Relaxed structures: BaAl2HfO6

In BaAl2HfO6, every Hf atom was replaced by Ti, Zr or Sn. Each began in the structure of BaAl2HfO6, and the atoms and the lattice relaxed within its symmetry.

BaAl2HfO6 (P4/mmm), unstable to distortion according to a learned potential, relaxed in PBE (GPAW):
{"group": "P4/mmm", "cell": {"a": 3.78, "c": 7.538}, "sites": [["Al", "2g", 0, 0, 0.2409], ["Ba", "1d", 0.5, 0.5, 0.5], ["Hf", "1c", 0.5, 0.5, 0], ["O", "1a", 0, 0, 0], ["O", "1b", 0, 0, 0.5], ["O", "4i", 0, 0.5, 0.2103]]}

BaAl2ZrO6 (P4/mmm), unstable to distortion according to a learned potential, relaxed in PBE (GPAW):
{"group": "P4/mmm", "cell": {"a": 3.783, "c": 7.551}, "sites": [["Al", "2g", 0, 0, 0.2414], ["Ba", "1d", 0.5, 0.5, 0.5], ["O", "1a", 0, 0, 0], ["O", "1b", 0, 0, 0.5], ["O", "4i", 0, 0.5, 0.2114], ["Zr", "1c", 0.5, 0.5, 0]]}

BaAl2TiO6 (P4/mmm), held on the lattice of BaAl2HfO6, relaxed in PBE (GPAW):
{"group": "P4/mmm", "cell": {"a": 3.78, "c": 7.538}, "sites": [["Al", "2g", 0, 0, 0.2391], ["Ba", "1d", 0.5, 0.5, 0.5], ["O", "1a", 0, 0, 0], ["O", "1b", 0, 0, 0.5], ["O", "4i", 0, 0.5, 0.2092], ["Ti", "1c", 0.5, 0.5, 0]]}
